Relaxed structures: K2Li2AsBr

Hydrostatic pressure was applied to K2Li2AsBr. The atoms and the lattice relaxed at each pressure.

K2Li2AsBr (R3m), unstable to distortion according to a learned potential, relaxed in PBEsol (VASP):
{"group": "R3m", "cell": {"a": 5.08, "c": 26.261}, "sites": [["As", "3a", 0, 0, 0.9978], ["Br", "3a", 0, 0, 0.5104], ["K", "3a", 0, 0, 0.1157], ["K", "3a", 0, 0, 0.6313], ["Li", "3a", 0, 0, 0.3417], ["Li", "3a", 0, 0, 0.9032]]}

K2Li2AsBr (R3m), at 0.5 GPa, relaxed in PBEsol (VASP):
{"group": "R3m", "cell": {"a": 5.027, "c": 25.927}, "sites": [["As", "3a", 0, 0, 0.0019], ["Br", "3a", 0, 0, 0.49], ["K", "3a", 0, 0, 0.369], ["K", "3a", 0, 0, 0.8838], ["Li", "3a", 0, 0, 0.0978], ["Li", "3a", 0, 0, 0.6575]]}

K2Li2AsBr (R3m), at 1 GPa, relaxed in PBEsol (VASP):
{"group": "R3m", "cell": {"a": 4.983, "c": 25.615}, "sites": [["As", "3a", 0, 0, 0.0018], ["Br", "3a", 0, 0, 0.4903], ["K", "3a", 0, 0, 0.3691], ["K", "3a", 0, 0, 0.8833], ["Li", "3a", 0, 0, 0.0988], ["Li", "3a", 0, 0, 0.6567]]}

K2Li2AsBr (R3m), at 2 GPa, relaxed in PBEsol (VASP):
{"group": "R3m", "cell": {"a": 4.908, "c": 25.106}, "sites": [["As", "3a", 0, 0, 0.0014], ["Br", "3a", 0, 0, 0.491], ["K", "3a", 0, 0, 0.3694], ["K", "3a", 0, 0, 0.8824], ["Li", "3a", 0, 0, 0.1004], ["Li", "3a", 0, 0, 0.6555]]}
